Computed properties of Pd9CuSn2 (P4/mmm)

The starting structure is a calculated one from the Alexandria database (agm005855100).

r2SCAN: meta-GGA DFT (VASP), gave the structure
PBEsol: plane-wave DFT (VASP), relaxed for itself
PET-OMat-S: machine-learned potential, relaxed for itself
SOGGA: plane-wave DFT (VASP), at the r2SCAN geometry

Computing times, on virtual CPUs of a shared Intel Xeon server
Method | k-points | One run
r2SCAN (VASP) | 9×9×3 | not given
r2SCAN (GPAW) | 9×9×3 | 4.8 min on 8 CPUs
PBEsol (VASP) | 9×9×3 | not given
SOGGA (VASP) | 9×9×3 | not given
PET-OMat-S | n/a | under 1 s on 1 CPU
One run is the wall time to compute the 12-atom cell from scratch, at fixed geometry with those k-points, plus any analysis of its bands, orbitals and charges, which differs between methods.

SOGGA is a GGA for solids, which keeps the gradient expansion to second order. The density of states is a broadened average over interpolated bands, and can be 20% or more from the value at the Fermi level itself. The k-mesh alone can make changes of about 3% in the density of states, so its trend here is hardly resolved.

data_Pd9CuSn2
_symmetry_space_group_name_H-M 'P4/mmm'
_symmetry_Int_Tables_number 123
_cell_length_a 3.99
_cell_length_b 3.99
_cell_length_c 11.673
_cell_angle_alpha 90
_cell_angle_beta 90
_cell_angle_gamma 90
loop_
_atom_site_label
_atom_site_fract_x
_atom_site_fract_y
_atom_site_fract_z
Cu1 0.5 0.5 0
Pd1 0 0 0
Pd2 0 0.5 0.5
Pd3 0 0 0.3296
Pd4 0 0.5 0.158
Sn1 0.5 0.5 0.3255

Method | Formation energy (eV/atom) | Volume per atom (Å³) | Bulk modulus (GPa) | Density of states within 0.4 eV of E_F (states/eV per atom)
r2SCAN | −0.329 | 15.48 | n/a | 0.75
PBEsol | −0.352 | 15.09 | n/a | 0.80
PET-OMat-S | −0.352 | 15.84 | 147 | n/a
SOGGA | n/a | n/a | n/a | 0.83

It has no band gap in r2SCAN, and the states at the Fermi level are mainly Pd d.

At 0 K, PET-OMat-S finds no imaginary vibration in a supercell of 48 atoms.